La2Mn2O3S2 (I4/mmm)

This crystal was modelled from La2Fe2O3S2 (I4/mmm) by replacing Fe by Mn.

The geometry is from r2SCAN (500 eV cutoff) under symmetry constraints. Values from the hybrid HSE06 and PBEsol follow a separate relaxation.

Computing times, on virtual CPUs of a shared AMD EPYC server
Method | k-points | One run
r2SCAN | 8×8×8 | 1.7 min on 1 CPU
PBEsol | 8×8×8 | 75 s on 1 CPU
r2SCAN+rVV10 | 8×8×8 | 47 s on 4 CPUs
HSE06 | 8×8×8 | 47 s on 16 CPUs
PBEsol+DMFT (w2dynamics) | 8×8×8 | not given
One run is the wall time to compute the 9-atom cell from scratch, at fixed geometry with those k-points, plus any analysis of its bands, orbitals and charges, which differs between methods. DMFT's k-points and times are for primitive cells, which can have fewer atoms, and one run covers its bands and all the iterations of its loop.

A machine-learned potential finds that this structure, once disturbed, distorts and gains at least 6 meV per atom. The formation energy's elemental references include antiferromagnetic fcc Mn and the S8 molecule. Bulk La2Mn2O3S2 was computed with parallel spins. At its relaxed geometry under PBEsol, the lower of two antiparallel starts ends about 225 meV per magnetic atom lower, so the moment, gap and stability given are not the ground state's. That test may not hold for r2SCAN, which finds much larger moments.

The crystal is tetragonal (I4/mmm). Its primitive cell in POSCAR format:
La2Mn2O3S2
1.0
0 -4.1151 0
-4.1151 0 0
2.0575 -2.0575 -9.0694
O S Mn La
3 2 2 2
Direct
0 0 0
0.75 0.75 0.5
0.25 0.25 0.5
0.4034 0.5966 0.1932
0.5966 0.4034 0.8068
0.5 0 0
0 0.5 0
0.1836 0.8164 0.6329
0.8164 0.1836 0.3671

Property | r2SCAN | HSE06 | PBEsol
Band gap (eV) | 0.56 | 2.32 | 0.00
Formation energy (eV/atom) | −2.565 | −2.494 | −2.155
Spin moment per atom (μB) | 1.11 | 1.11 | 0.86
Volume per atom (Å³) | 17.06 | 17.10 | 15.62
Bulk modulus (GPa) | n/a | n/a | 79

In r2SCAN the valence edge is mainly Mn d and O p; the conduction edge is mainly Mn d. Dynamical mean-field theory (PBEsol+DMFT in w2dynamics; U = 6.8 eV and J = 0.76 eV on Mn d; a static U of 8 eV on O p and 3 eV on S p; no 4f states) describes the paramagnet at 600 K. Such results depend on U and J, and a gap is typically 0.6 eV off. The paramagnet is an insulator, whose states are 39% Mn d just below the gap and 30% just above. It has a gap of about 3.1 eV and unscreened d moments of up to 4.8 μB.

At 0 K, r2SCAN finds no imaginary vibration at the zone centre, though the machine-learned potential PET-OMat-S finds it unstable, with imaginary vibration in a supercell of 36 atoms (down to 82i cm⁻¹).